Relaxed structures: Sc4PtIn3

One point defect at a time was put into Sc4PtIn3: Sc vacancy (12-fold site); In-on-Pt antisite. The perfect cell has 32 atoms. Its lattice was held, and the atoms relaxed.

Sc4PtIn3 (P4/mmm), relaxed in r2SCAN:
{"group": "P4/mmm", "cell": {"a": 3.254, "c": 16.034}, "sites": [["In", "1d", 0.5, 0.5, 0.5], ["In", "2h", 0.5, 0.5, 0.2367], ["Pt", "1c", 0.5, 0.5, 0], ["Sc", "2g", 0, 0, 0.1011], ["Sc", "2g", 0, 0, 0.3674]]}

A neutral Sc vacancy (12-fold site) in Sc4PtIn3 (P4/mmm), 32-atom cell, relaxed in r2SCAN:
{"group": "I4mm", "cell": {"a": 6.507, "c": 32.068}, "sites": [["In", "8c", 0.2447, 0.2447, 0.1196], ["In", "8c", 0.2466, 0.2466, 0.2486], ["In", "8c", 0.2497, 0.2497, 0.3812], ["Pt", "8c", 0.2492, 0.2492, 0.5009], ["Sc", "2a", 0, 0, 0.0506], ["Sc", "2a", 0, 0, 0.3155], ["Sc", "2a", 0, 0, 0.4492], ["Sc", "2a", 0, 0, 0.5503], ["Sc", "2a", 0, 0, 0.6835], ["Sc", "2a", 0, 0, 0.8163], ["Sc", "2a", 0, 0, 0.9493], ["Sc", "4b", 0, 0.5, 0.0518], ["Sc", "4b", 0, 0.5, 0.1838], ["Sc", "4b", 0, 0.5, 0.3145], ["Sc", "4b", 0, 0.5, 0.4498]]}

A neutral Sc vacancy (12-fold site) in Sc4PtIn3 (P4/mmm), 32-atom cell, relaxed in PBEsol:
{"group": "I4mm", "cell": {"a": 6.446, "c": 31.723}, "sites": [["In", "8c", 0.244, 0.244, 0.1201], ["In", "8c", 0.2453, 0.2453, 0.2483], ["In", "8c", 0.2496, 0.2496, 0.8809], ["Pt", "8c", 0.2487, 0.2487, 0.5009], ["Sc", "2a", 0, 0, 0.0512], ["Sc", "2a", 0, 0, 0.3155], ["Sc", "2a", 0, 0, 0.4485], ["Sc", "2a", 0, 0, 0.5515], ["Sc", "2a", 0, 0, 0.6838], ["Sc", "2a", 0, 0, 0.8155], ["Sc", "2a", 0, 0, 0.9489], ["Sc", "4b", 0, 0.5, 0.0525], ["Sc", "4b", 0, 0.5, 0.184], ["Sc", "4b", 0, 0.5, 0.3144], ["Sc", "4b", 0, 0.5, 0.4491]]}

A neutral In-on-Pt antisite in Sc4PtIn3 (P4/mmm), 32-atom cell, relaxed in r2SCAN:
{"group": "I4/mmm", "cell": {"a": 6.507, "c": 32.068}, "sites": [["In", "2b", 0, 0, 0.5], ["In", "4d", 0, 0.5, 0.25], ["In", "4e", 0, 0, 0.1212], ["In", "4e", 0, 0, 0.2498], ["In", "4e", 0, 0, 0.3808], ["In", "8g", 0, 0.5, 0.1198], ["Pt", "2a", 0, 0, 0], ["Pt", "4c", 0, 0.5, 0], ["Sc", "16m", 0.2415, 0.2415, 0.0537], ["Sc", "16m", 0.2491, 0.2491, 0.3154]]}

A neutral In-on-Pt antisite in Sc4PtIn3 (P4/mmm), 32-atom cell, relaxed in PBEsol:
{"group": "I4/mmm", "cell": {"a": 6.446, "c": 31.723}, "sites": [["In", "2b", 0, 0, 0.5], ["In", "4d", 0, 0.5, 0.25], ["In", "4e", 0, 0, 0.1213], ["In", "4e", 0, 0, 0.2498], ["In", "4e", 0, 0, 0.3809], ["In", "8g", 0, 0.5, 0.1199], ["Pt", "2a", 0, 0, 0], ["Pt", "4c", 0, 0.5, 0], ["Sc", "16m", 0.2415, 0.2415, 0.054], ["Sc", "16m", 0.249, 0.249, 0.3152]]}
